Relaxed structures: Si5C4Ge

Biaxial strain was applied to Si5C4Ge in the (001) plane. Positive strain is tensile. Indices refer to the conventional cell of the ordered crystal (Imm2). The atoms and the rest of the lattice relaxed, so that the only stress is the imposed one.

Si5C4Ge (Imm2), relaxed in PBEsol (GPAW):
{"group": "Imm2", "cell": {"a": 3.088, "b": 16.737, "c": 4.593}, "sites": [["C", "4d", 0, 0.2074, 0.0085], ["C", "4d", 0, 0.3872, 0.0066], ["Ge", "2a", 0, 0, 0.0198], ["Si", "2b", 0, 0.5, 0.1254], ["Si", "4d", 0, 0.121, 0.2714], ["Si", "4d", 0, 0.298, 0.2659]]}

Si5C4Ge (Imm2), -0.75% biaxial strain in the (001) plane, relaxed in r2SCAN (VASP):
{"group": "Imm2", "cell": {"a": 3.135, "b": 16.305, "c": 4.618}, "sites": [["C", "4d", 0, 0.2067, 0.9941], ["C", "4d", 0, 0.3894, 0.9985], ["Ge", "2a", 0, 0, 0.9905], ["Si", "2b", 0, 0.5, 0.8462], ["Si", "4d", 0, 0.1187, 0.7286], ["Si", "4d", 0, 0.2988, 0.7355]]}

Si5C4Ge (Imm2), -0.75% biaxial strain in the (001) plane, relaxed in PBEsol (GPAW):
{"group": "Imm2", "cell": {"a": 3.065, "b": 16.61, "c": 4.619}, "sites": [["C", "4d", 0, 0.2074, 0.0086], ["C", "4d", 0, 0.3873, 0.0067], ["Ge", "2a", 0, 0, 0.0189], ["Si", "2b", 0, 0.5, 0.1257], ["Si", "4d", 0, 0.1209, 0.2714], ["Si", "4d", 0, 0.2981, 0.266]]}

Si5C4Ge (Imm2), -1.5% biaxial strain in the (001) plane, relaxed in r2SCAN (VASP):
{"group": "Imm2", "cell": {"a": 3.111, "b": 16.182, "c": 4.642}, "sites": [["C", "4d", 0, 0.2067, 0.0059], ["C", "4d", 0, 0.3894, 0.0016], ["Ge", "2a", 0, 0, 0.0092], ["Si", "2b", 0, 0.5, 0.1531], ["Si", "4d", 0, 0.1188, 0.2716], ["Si", "4d", 0, 0.2989, 0.2647]]}

Si5C4Ge (Imm2), -1.5% biaxial strain in the (001) plane, relaxed in PBEsol (GPAW):
{"group": "Imm2", "cell": {"a": 3.042, "b": 16.484, "c": 4.646}, "sites": [["C", "4d", 0, 0.2074, 0.0086], ["C", "4d", 0, 0.3873, 0.0067], ["Ge", "2a", 0, 0, 0.0181], ["Si", "2b", 0, 0.5, 0.1261], ["Si", "4d", 0, 0.1209, 0.2714], ["Si", "4d", 0, 0.2982, 0.2662]]}

Si5C4Ge (Imm2), -2.25% biaxial strain in the (001) plane, relaxed in r2SCAN (VASP):
{"group": "Imm2", "cell": {"a": 3.087, "b": 16.059, "c": 4.664}, "sites": [["C", "4d", 0, 0.2067, 0.9941], ["C", "4d", 0, 0.3894, 0.9983], ["Ge", "2a", 0, 0, 0.9911], ["Si", "2b", 0, 0.5, 0.8475], ["Si", "4d", 0, 0.1188, 0.7283], ["Si", "4d", 0, 0.299, 0.7351]]}

Si5C4Ge (Imm2), -2.25% biaxial strain in the (001) plane, relaxed in PBEsol (GPAW):
{"group": "Imm2", "cell": {"a": 3.018, "b": 16.359, "c": 4.673}, "sites": [["C", "4d", 0, 0.2074, 0.0087], ["C", "4d", 0, 0.3874, 0.0066], ["Ge", "2a", 0, 0, 0.0173], ["Si", "2b", 0, 0.5, 0.1269], ["Si", "4d", 0, 0.1209, 0.2713], ["Si", "4d", 0, 0.2983, 0.2663]]}

Si5C4Ge (Imm2), -2.25% biaxial strain in the (001) plane, other dimensions held, relaxed in r2SCAN (VASP):
{"group": "Imm2", "cell": {"a": 3.087, "b": 16.059, "c": 4.592}, "sites": [["C", "4d", 0, 0.2068, 0.0057], ["C", "4d", 0, 0.3893, 0.0021], ["Ge", "2a", 0, 0, 0.0097], ["Si", "2b", 0, 0.5, 0.1509], ["Si", "4d", 0, 0.1189, 0.2718], ["Si", "4d", 0, 0.2989, 0.2651]]}

Si5C4Ge (Imm2), -2.25% biaxial strain in the (001) plane, other dimensions held, relaxed in PBEsol (GPAW):
{"group": "Imm2", "cell": {"a": 3.018, "b": 16.359, "c": 4.593}, "sites": [["C", "4d", 0, 0.2076, 0.0087], ["C", "4d", 0, 0.3874, 0.0075], ["Ge", "2a", 0, 0, 0.0179], ["Si", "2b", 0, 0.5, 0.1242], ["Si", "4d", 0, 0.121, 0.2713], ["Si", "4d", 0, 0.2983, 0.2665]]}
